Relaxed structures: InGaO3

Biaxial strain was applied to InGaO3 in the (11-20) plane. Positive strain is tensile. The atoms and the rest of the lattice relaxed, so that the only stress is the imposed one.

InGaO3 (R32), -0.5% biaxial strain in the (11-20) plane, relaxed in PBE (VASP):
{"group": "C2", "cell": {"a": 9.211, "b": 5.368, "c": 5.601, "beta": 123.24}, "sites": [["Ga", "4c", 0.105, 0.4999, 0.8163], ["In", "4c", 0.1077, 0.0007, 0.3243], ["O", "2a", 0, 0.6768, 0], ["O", "2b", 0, 0.7778, 0.5], ["O", "4c", 0.1392, 0.3607, 0.4997], ["O", "4c", 0.1615, 0.1614, 0.9997]]}

InGaO3 (R32), -1% biaxial strain in the (11-20) plane, relaxed in PBE (VASP):
{"group": "C2", "cell": {"a": 9.165, "b": 5.391, "c": 5.573, "beta": 123.24}, "sites": [["Ga", "4c", 0.1048, 0.4998, 0.8168], ["In", "4c", 0.1076, 0.0013, 0.3252], ["O", "2a", 0, 0.6768, 0], ["O", "2b", 0, 0.7772, 0.5], ["O", "4c", 0.1392, 0.3607, 0.4994], ["O", "4c", 0.1614, 0.1612, 0.9993]]}

InGaO3 (R32), -1.5% biaxial strain in the (11-20) plane, relaxed in PBE (VASP):
{"group": "C2", "cell": {"a": 9.119, "b": 5.414, "c": 5.544, "beta": 123.24}, "sites": [["Ga", "4c", 0.1046, 0.4997, 0.8174], ["In", "4c", 0.1075, 0.002, 0.3261], ["O", "2a", 0, 0.6768, 0], ["O", "2b", 0, 0.7765, 0.5], ["O", "4c", 0.1392, 0.3607, 0.499], ["O", "4c", 0.1614, 0.161, 0.9989]]}

InGaO3 (R32), -1.5% biaxial strain in the (11-20) plane, other dimensions held, relaxed in PBE (VASP):
{"group": "C2", "cell": {"a": 9.119, "b": 5.345, "c": 5.544, "beta": 123.24}, "sites": [["Ga", "4c", 0.1051, 0.4998, 0.8172], ["In", "4c", 0.1077, 0.001, 0.3252], ["O", "2a", 0, 0.6769, 0], ["O", "2b", 0, 0.777, 0.5], ["O", "4c", 0.1391, 0.3607, 0.4995], ["O", "4c", 0.1616, 0.1615, 0.9994]]}
